Relaxed structures: HfNi7

Shear strain was applied to HfNi7 between [1-100] and [0001]. The strain is the decrease of the right angle between them, in hundredths of a radian. Only the atoms relaxed in the strained cells.

HfNi7 (P-6m2), +1.2% shear strain between [1-100] and [0001], spin-polarized, relaxed in PBEsol (VASP):
{"group": "Cm", "cell": {"a": 8.793, "b": 5.076, "c": 4.093, "beta": 90.69}, "sites": [["Hf", "2a", 0.5, 0.5, 0], ["Ni", "2a", 0.002, 0.5, 0], ["Ni", "2a", 0.1667, 0.5, 0.5], ["Ni", "2a", 0.1762, 0, 0.5009], ["Ni", "4b", 0.2489, 0.2531, 0], ["Ni", "4b", 0.412, 0.2357, 0.4995]]}

HfNi7 (P-6m2), +2.4% shear strain between [1-100] and [0001], spin-polarized, relaxed in PBEsol (VASP):
{"group": "Cm", "cell": {"a": 8.793, "b": 5.076, "c": 4.093, "beta": 91.38}, "sites": [["Hf", "2a", 0.4999, 0.5, 0], ["Ni", "2a", 0.0019, 0.5, 0.0001], ["Ni", "2a", 0.1668, 0.5, 0.5], ["Ni", "2a", 0.1763, 0, 0.5019], ["Ni", "4b", 0.2488, 0.2532, 0], ["Ni", "4b", 0.4121, 0.2357, 0.499]]}

HfNi7 (P-6m2), +3.6% shear strain between [1-100] and [0001], spin-polarized, relaxed in PBEsol (VASP):
{"group": "Cm", "cell": {"a": 8.794, "b": 5.076, "c": 4.094, "beta": 92.06}, "sites": [["Hf", "2a", 0.4997, 0.5, 0], ["Ni", "2a", 0.0016, 0.5, 0.0001], ["Ni", "2a", 0.1671, 0.5, 0.5], ["Ni", "2a", 0.1766, 0, 0.5028], ["Ni", "4b", 0.2485, 0.2532, 0], ["Ni", "4b", 0.4123, 0.2357, 0.4985]]}
